Relaxed structures: Sc6Ge2PS3

In Sc6Ge2PS3, one S atom in 9 (site 1 of 2) was replaced by O or Se. All runs used one cell of 36 atoms, in which the atoms and the lattice relaxed.

Sc6Ge2PS3 (P-1), relaxed in r2SCAN:
{"group": "P-1", "cell": {"a": 3.768, "b": 7.582, "c": 8.466, "alpha": 76.68, "beta": 77.15, "gamma": 89.97}, "sites": [["Ge", "2i", 0.3331, 0.6666, 0.3338], ["P", "1a", 0, 0, 0], ["S", "1c", 0, 0.5, 0], ["S", "2i", 0.3345, 0.1654, 0.331], ["Sc", "2i", 0.1643, 0.0839, 0.6714], ["Sc", "2i", 0.1656, 0.5833, 0.6685], ["Sc", "2i", 0.4983, 0.7559, 0.0036]]}

Sc6Ge2PS3 (P-1), relaxed in PBEsol:
{"group": "P-1", "cell": {"a": 3.709, "b": 7.494, "c": 8.356, "alpha": 76.62, "beta": 77.21, "gamma": 89.98}, "sites": [["Ge", "2i", 0.3326, 0.6655, 0.3348], ["P", "1a", 0, 0, 0], ["S", "1c", 0, 0.5, 0], ["S", "2i", 0.3343, 0.1652, 0.3315], ["Sc", "2i", 0.1642, 0.5868, 0.6714], ["Sc", "2i", 0.1645, 0.0806, 0.6708], ["Sc", "2i", 0.4993, 0.7553, 0.0015]]}

Sc6Ge2PS3 (P-1), relaxed in r2SCAN+rVV10:
{"group": "P-1", "cell": {"a": 3.755, "b": 7.559, "c": 8.438, "alpha": 76.69, "beta": 77.15, "gamma": 89.97}, "sites": [["Ge", "2i", 0.3331, 0.6665, 0.3339], ["P", "1a", 0, 0, 0], ["S", "1c", 0, 0.5, 0], ["S", "2i", 0.3344, 0.1654, 0.3311], ["Sc", "2i", 0.1644, 0.0835, 0.6711], ["Sc", "2i", 0.1655, 0.5837, 0.6687], ["Sc", "2i", 0.4985, 0.7557, 0.0033]]}

O substituting for S (site 1 of 2) in Sc6Ge2PS3 (P-1), 1 in 9, relaxed in r2SCAN:
{"group": "P-1", "cell": {"a": 8.423, "b": 9.878, "c": 9.921, "alpha": 65.03, "beta": 85.65, "gamma": 65.07}, "sites": [["Ge", "2i", 0.1103, 0.0546, 0.113], ["Ge", "2i", 0.2188, 0.6201, 0.2276], ["Ge", "2i", 0.4417, 0.7227, 0.4447], ["O", "1b", 0, 0, 0.5], ["P", "1c", 0, 0.5, 0], ["P", "2i", 0.3356, 0.1669, 0.3353], ["S", "2i", 0.1076, 0.5584, 0.6132], ["S", "2i", 0.224, 0.1095, 0.7189], ["S", "2i", 0.3322, 0.6673, 0.8327], ["S", "2i", 0.4414, 0.2233, 0.9467], ["Sc", "2i", 0.0073, 0.2463, 0.2511], ["Sc", "2i", 0.0973, 0.8288, 0.3778], ["Sc", "2i", 0.1074, 0.3069, 0.8631], ["Sc", "2i", 0.2244, 0.8599, 0.9706], ["Sc", "2i", 0.2248, 0.3614, 0.4696], ["Sc", "2i", 0.325, 0.4204, 0.0899], ["Sc", "2i", 0.3291, 0.9197, 0.5773], ["Sc", "2i", 0.4413, 0.9758, 0.1979], ["Sc", "2i", 0.4422, 0.4729, 0.6966]]}

O substituting for S (site 1 of 2) in Sc6Ge2PS3 (P-1), 1 in 9, relaxed in PBEsol:
{"group": "P-1", "cell": {"a": 8.322, "b": 9.727, "c": 9.8, "alpha": 65.05, "beta": 86.05, "gamma": 65.18}, "sites": [["Ge", "2i", 0.11, 0.052, 0.1132], ["Ge", "2i", 0.2195, 0.6239, 0.2285], ["Ge", "2i", 0.4406, 0.7207, 0.4441], ["O", "1b", 0, 0, 0.5], ["P", "1c", 0, 0.5, 0], ["P", "2i", 0.3363, 0.1672, 0.3353], ["S", "2i", 0.1065, 0.5577, 0.6137], ["S", "2i", 0.2246, 0.1102, 0.7185], ["S", "2i", 0.3321, 0.6671, 0.8329], ["S", "2i", 0.4404, 0.2233, 0.9473], ["Sc", "2i", 0.0069, 0.2477, 0.2509], ["Sc", "2i", 0.0916, 0.8307, 0.3826], ["Sc", "2i", 0.1091, 0.3068, 0.8619], ["Sc", "2i", 0.223, 0.3613, 0.4708], ["Sc", "2i", 0.229, 0.8602, 0.9663], ["Sc", "2i", 0.3262, 0.4207, 0.0893], ["Sc", "2i", 0.3292, 0.9197, 0.5783], ["Sc", "2i", 0.4361, 0.4737, 0.6997], ["Sc", "2i", 0.4435, 0.9763, 0.1968]]}

O substituting for S (site 1 of 2) in Sc6Ge2PS3 (P-1), 1 in 9, relaxed in r2SCAN+rVV10:
{"group": "P-1", "cell": {"a": 8.394, "b": 9.849, "c": 9.89, "alpha": 65.0, "beta": 85.67, "gamma": 65.07}, "sites": [["Ge", "2i", 0.1103, 0.0544, 0.1129], ["Ge", "2i", 0.2189, 0.6203, 0.2276], ["Ge", "2i", 0.4417, 0.7225, 0.4446], ["O", "1b", 0, 0, 0.5], ["P", "1c", 0, 0.5, 0], ["P", "2i", 0.336, 0.1667, 0.3355], ["S", "2i", 0.1076, 0.5583, 0.6131], ["S", "2i", 0.224, 0.1097, 0.719], ["S", "2i", 0.332, 0.6673, 0.8327], ["S", "2i", 0.4413, 0.2233, 0.9467], ["Sc", "2i", 0.0072, 0.2455, 0.2519], ["Sc", "2i", 0.0973, 0.8279, 0.3776], ["Sc", "2i", 0.1077, 0.307, 0.8629], ["Sc", "2i", 0.2245, 0.3613, 0.4699], ["Sc", "2i", 0.2248, 0.86, 0.9702], ["Sc", "2i", 0.3253, 0.4203, 0.0897], ["Sc", "2i", 0.3276, 0.9199, 0.5771], ["Sc", "2i", 0.4416, 0.4729, 0.6968], ["Sc", "2i", 0.4417, 0.9758, 0.1977]]}

Se substituting for S (site 1 of 2) in Sc6Ge2PS3 (P-1), 1 in 9, relaxed in r2SCAN:
{"group": "P-1", "cell": {"a": 8.49, "b": 10.007, "c": 10.03, "alpha": 64.65, "beta": 85.58, "gamma": 65.06}, "sites": [["Ge", "2i", 0.1115, 0.0554, 0.1105], ["Ge", "2i", 0.2229, 0.6093, 0.2212], ["Ge", "2i", 0.4453, 0.7218, 0.4441], ["P", "1c", 0, 0.5, 0], ["P", "2i", 0.3316, 0.167, 0.3324], ["S", "2i", 0.1096, 0.5556, 0.6127], ["S", "2i", 0.2245, 0.1105, 0.7211], ["S", "2i", 0.334, 0.6663, 0.8337], ["S", "2i", 0.4427, 0.2228, 0.9458], ["Sc", "2i", 0.0049, 0.2542, 0.242], ["Sc", "2i", 0.1087, 0.3074, 0.8636], ["Sc", "2i", 0.1132, 0.8021, 0.3588], ["Sc", "2i", 0.2228, 0.8601, 0.9715], ["Sc", "2i", 0.2248, 0.3586, 0.4697], ["Sc", "2i", 0.3285, 0.4155, 0.0863], ["Sc", "2i", 0.3454, 0.9151, 0.5812], ["Sc", "2i", 0.4418, 0.9739, 0.1966], ["Sc", "2i", 0.444, 0.4732, 0.6951], ["Se", "1b", 0, 0, 0.5]]}

Se substituting for S (site 1 of 2) in Sc6Ge2PS3 (P-1), 1 in 9, relaxed in PBEsol:
{"group": "P-1", "cell": {"a": 8.385, "b": 9.88, "c": 9.896, "alpha": 64.62, "beta": 85.7, "gamma": 64.98}, "sites": [["Ge", "2i", 0.1112, 0.0546, 0.1104], ["Ge", "2i", 0.2231, 0.6097, 0.2211], ["Ge", "2i", 0.445, 0.7212, 0.444], ["P", "1c", 0, 0.5, 0], ["P", "2i", 0.331, 0.1669, 0.3323], ["S", "2i", 0.1098, 0.5554, 0.6125], ["S", "2i", 0.2243, 0.1107, 0.7213], ["S", "2i", 0.3342, 0.6664, 0.8336], ["S", "2i", 0.4429, 0.2225, 0.9455], ["Sc", "2i", 0.0029, 0.2553, 0.243], ["Sc", "2i", 0.1098, 0.8018, 0.361], ["Sc", "2i", 0.1113, 0.3083, 0.8623], ["Sc", "2i", 0.2223, 0.3576, 0.4709], ["Sc", "2i", 0.2266, 0.8597, 0.9691], ["Sc", "2i", 0.3299, 0.4144, 0.0848], ["Sc", "2i", 0.3445, 0.9158, 0.5826], ["Sc", "2i", 0.4406, 0.4734, 0.6977], ["Sc", "2i", 0.4443, 0.9747, 0.1951], ["Se", "1b", 0, 0, 0.5]]}

Se substituting for S (site 1 of 2) in Sc6Ge2PS3 (P-1), 1 in 9, relaxed in r2SCAN+rVV10:
{"group": "P-1", "cell": {"a": 8.463, "b": 9.976, "c": 9.997, "alpha": 64.65, "beta": 85.59, "gamma": 65.05}, "sites": [["Ge", "2i", 0.1114, 0.0553, 0.1105], ["Ge", "2i", 0.2229, 0.6094, 0.2212], ["Ge", "2i", 0.4452, 0.7218, 0.4441], ["P", "1c", 0, 0.5, 0], ["P", "2i", 0.3315, 0.167, 0.3324], ["S", "2i", 0.1096, 0.5556, 0.6127], ["S", "2i", 0.2244, 0.1105, 0.7211], ["S", "2i", 0.334, 0.6663, 0.8337], ["S", "2i", 0.4428, 0.2227, 0.9457], ["Sc", "2i", 0.0045, 0.2542, 0.2422], ["Sc", "2i", 0.1091, 0.3074, 0.8634], ["Sc", "2i", 0.1128, 0.8021, 0.359], ["Sc", "2i", 0.2232, 0.8601, 0.9712], ["Sc", "2i", 0.2245, 0.3586, 0.4699], ["Sc", "2i", 0.3288, 0.4155, 0.086], ["Sc", "2i", 0.3451, 0.9151, 0.5814], ["Sc", "2i", 0.4421, 0.9739, 0.1964], ["Sc", "2i", 0.4436, 0.4732, 0.6953], ["Se", "1b", 0, 0, 0.5]]}
